Relaxed structures: MgSiO3

Biaxial strain was applied to MgSiO3 in the (001) plane. Positive strain is tensile. The atoms and the rest of the lattice relaxed, so that the only stress is the imposed one.

MgSiO3 (C2/c), -0.75% biaxial strain in the (001) plane, relaxed in PBE (Quantum ESPRESSO):
{"group": "C2/c", "cell": {"a": 10.113, "b": 8.788, "c": 5.385, "beta": 112.28}, "sites": [["Mg", "4e", 0, 0.0983, 0.75], ["Mg", "4e", 0, 0.2629, 0.25], ["O", "8f", 0.1181, 0.0934, 0.1637], ["O", "8f", 0.1215, 0.2524, 0.655], ["O", "8f", 0.1511, 0.4725, 0.3859], ["Si", "8f", 0.208, 0.4098, 0.7045]]}

MgSiO3 (C2/c), +0.75% biaxial strain in the (001) plane, relaxed in PBE (Quantum ESPRESSO):
{"group": "C2/c", "cell": {"a": 10.265, "b": 8.92, "c": 5.365, "beta": 113.11}, "sites": [["Mg", "4e", 0, 0.1023, 0.75], ["Mg", "4e", 0, 0.2595, 0.25], ["O", "8f", 0.1185, 0.0931, 0.1641], ["O", "8f", 0.1209, 0.2565, 0.656], ["O", "8f", 0.1533, 0.4694, 0.3782], ["Si", "8f", 0.2085, 0.4108, 0.7013]]}

MgSiO3 (C2/c), +1.5% biaxial strain in the (001) plane, relaxed in PBE (Quantum ESPRESSO):
{"group": "C2/c", "cell": {"a": 10.342, "b": 8.987, "c": 5.358, "beta": 113.51}, "sites": [["Mg", "4e", 0, 0.1047, 0.75], ["Mg", "4e", 0, 0.2576, 0.25], ["O", "8f", 0.1187, 0.0933, 0.1638], ["O", "8f", 0.1207, 0.2583, 0.6561], ["O", "8f", 0.1544, 0.4687, 0.3758], ["Si", "8f", 0.2087, 0.4112, 0.7002]]}

MgSiO3 (C2/c), +1.5% biaxial strain in the (001) plane, other dimensions held, relaxed in PBE (Quantum ESPRESSO):
{"group": "C2/c", "cell": {"a": 10.342, "b": 8.987, "c": 5.386, "beta": 113.01}, "sites": [["Mg", "4e", 0, 0.1049, 0.75], ["Mg", "4e", 0, 0.2581, 0.25], ["O", "8f", 0.1189, 0.0942, 0.163], ["O", "8f", 0.1204, 0.2581, 0.6537], ["O", "8f", 0.1551, 0.4711, 0.3813], ["Si", "8f", 0.209, 0.4109, 0.7018]]}
